Relaxed structures: ZrSnS3Se

One point defect at a time was put into ZrSnS3Se: Se vacancy; Se-on-Sn antisite; S interstitial. The perfect cell has 24 atoms. Its lattice was held, and the atoms relaxed.

A neutral Se vacancy in ZrSnS3Se (P3m1), 24-atom cell, relaxed in r2SCAN+D3(BJ) (VASP):
23
Lattice="3.7034 -6.4145 0 -7.4068 0 0 0 0 -11.928" pbc="T T T"
Sn -3.703 -0.001 -11.871
Sn -3.701 -6.232 -11.607
Sn -5.394 -3.299 -11.607
S 0.057 -4.268 -10.441
S -3.401 -4.103 -10.396
S -1.814 -1.027 -10.441
S -5.567 -1.078 -10.344
S -1.877 -5.366 -7.401
S 1.809 -5.372 -7.406
S -3.732 -2.153 -7.401
S -0.043 -2.165 -7.41
Zr -1.888 -3.23 -5.976
Zr 1.816 -3.231 -5.993
Zr -3.741 -0.023 -5.965
Zr -0.037 -0.022 -5.993
S -3.742 -4.3 -4.561
S -5.6 -1.097 -4.568
S -0.035 -4.294 -4.536
S -1.882 -1.093 -4.536
Se -2.013 -5.593 -1.555
Se -3.997 -2.157 -1.555
Se 1.855 -5.345 -1.501
Sn -1.591 -3.058 -0.482

A neutral Se vacancy in ZrSnS3Se (P3m1), 24-atom cell, relaxed in PBE+D3(BJ) (GPAW):
23
Lattice="3.6861 -6.3844 0 -7.3721 0 0 0 0 -11.6432" pbc="T T T"
Sn -3.69 -0.004 -11.579
Sn -3.686 -6.212 -11.334
Sn -5.378 -3.281 -11.334
S 0.042 -4.248 -10.131
S -3.368 -4.075 -10.113
S -1.813 -1.034 -10.131
S -5.543 -1.074 -10.037
S -1.864 -5.337 -7.266
S 1.799 -5.347 -7.276
S -0.046 -2.157 -7.278
S -3.71 -2.141 -7.266
Zr 1.808 -3.216 -5.858
Zr -0.037 -0.021 -5.858
Zr -1.879 -3.215 -5.829
Zr -3.722 -0.023 -5.823
S -3.725 -4.281 -4.414
S -0.03 -4.272 -4.381
S -5.575 -1.092 -4.425
S -1.871 -1.085 -4.381
Se -2 -5.566 -1.583
Se -3.976 -2.145 -1.583
Se 1.844 -5.322 -1.525
Sn -1.576 -3.04 -0.475

A neutral Se-on-Sn antisite in ZrSnS3Se (P3m1), 24-atom cell, relaxed in r2SCAN+D3(BJ) (VASP):
{"group": "P3m1", "cell": {"a": 7.407, "c": 11.928}, "sites": [["S", "1a", 0, 0, 0.382], ["S", "1a", 0, 0, 0.8721], ["S", "1c", "2/3", "1/3", 0.6222], ["S", "3d", 0.0004, 0.5002, 0.3834], ["S", "3d", 0.0006, 0.5003, 0.8714], ["S", "3d", 0.1663, 0.3326, 0.6224], ["Se", "1b", "1/3", "2/3", 0.0031], ["Se", "1c", "2/3", "1/3", 0.1271], ["Se", "3d", 0.1684, 0.3368, 0.1273], ["Sn", "3d", 0.3379, 0.169, 0.9893], ["Zr", "1b", "1/3", "2/3", 0.5039], ["Zr", "3d", 0.3336, 0.1668, 0.5029]]}

A neutral Se-on-Sn antisite in ZrSnS3Se (P3m1), 24-atom cell, relaxed in PBE+D3(BJ) (GPAW):
{"group": "P3m1", "cell": {"a": 7.372, "c": 11.643}, "sites": [["S", "1b", "1/3", "2/3", 0.626], ["S", "1c", "2/3", "1/3", 0.3782], ["S", "1c", "2/3", "1/3", 0.8667], ["S", "3d", 0.1653, 0.3307, 0.8667], ["S", "3d", 0.1665, 0.333, 0.3797], ["S", "3d", 0.3341, 0.167, 0.6259], ["Se", "1a", 0, 0, 0.0021], ["Se", "1b", "1/3", "2/3", 0.1318], ["Se", "3d", 0.3295, 0.1648, 0.1324], ["Sn", "3d", 0.0038, 0.5019, 0.9894], ["Zr", "1a", 0, 0, 0.5039], ["Zr", "3d", 0.0003, 0.5001, 0.503]]}

A neutral S interstitial in ZrSnS3Se (P3m1), 24-atom cell, relaxed in r2SCAN+D3(BJ) (VASP):
25
Lattice="3.7034 -6.4145 0 -7.4068 0 0 0 0 -11.928" pbc="T T T"
Sn -1.85 -3.399 -11.818
Sn 1.851 -3.399 -11.818
Sn 0 -0.194 -11.774
Sn -3.703 -0.194 -11.71
S -3.703 -4.444 -10.359
S 0 -4.415 -10.331
S -5.57 -1.271 -10.323
S -1.837 -1.271 -10.323
S -3.704 -2.027 -7.567
S -1.94 -5.204 -7.501
S 1.939 -5.204 -7.501
S 0 -1.765 -7.53
Zr -5.666 -2.957 -6.282
Zr -1.742 -2.957 -6.283
Zr 0 -6.252 -6.193
Zr -3.704 -6.04 -5.757
S 0 -4.112 -4.796
S -5.477 -0.961 -4.696
S -1.93 -0.961 -4.696
S -4.728 -4.22 -4.233
S -2.68 -4.22 -4.233
Se -3.703 -2.3 -1.46
Se 0 -2.32 -1.493
Se -1.818 -5.582 -1.422
Se 1.819 -5.582 -1.422

A neutral S interstitial in ZrSnS3Se (P3m1), 24-atom cell, relaxed in PBE+D3(BJ) (GPAW):
25
Lattice="3.6861 -6.3844 0 -7.3721 0 0 0 0 -11.6432" pbc="T T T"
Sn -1.841 -3.377 -11.554
Sn 1.842 -3.377 -11.554
Sn 0 -0.187 -11.494
Sn -3.686 -0.186 -11.392
S -3.686 -4.411 -10.069
S 0 -4.366 -10.03
S -5.553 -1.266 -10.016
S -1.819 -1.266 -10.016
S -1.93 -5.189 -7.364
S 1.93 -5.189 -7.364
S -3.686 -2.023 -7.427
S 0 -1.747 -7.384
Zr -5.642 -2.951 -6.142
Zr -1.73 -2.951 -6.142
Zr 0 -6.239 -6.039
Zr -3.686 -6.013 -5.621
S 0 -4.103 -4.633
S -5.451 -0.965 -4.543
S -1.922 -0.965 -4.543
S -4.723 -4.2 -4.097
S -2.65 -4.2 -4.097
Se -3.686 -2.264 -1.488
Se 0 -2.296 -1.535
Se -1.791 -5.569 -1.442
Se 1.792 -5.569 -1.441
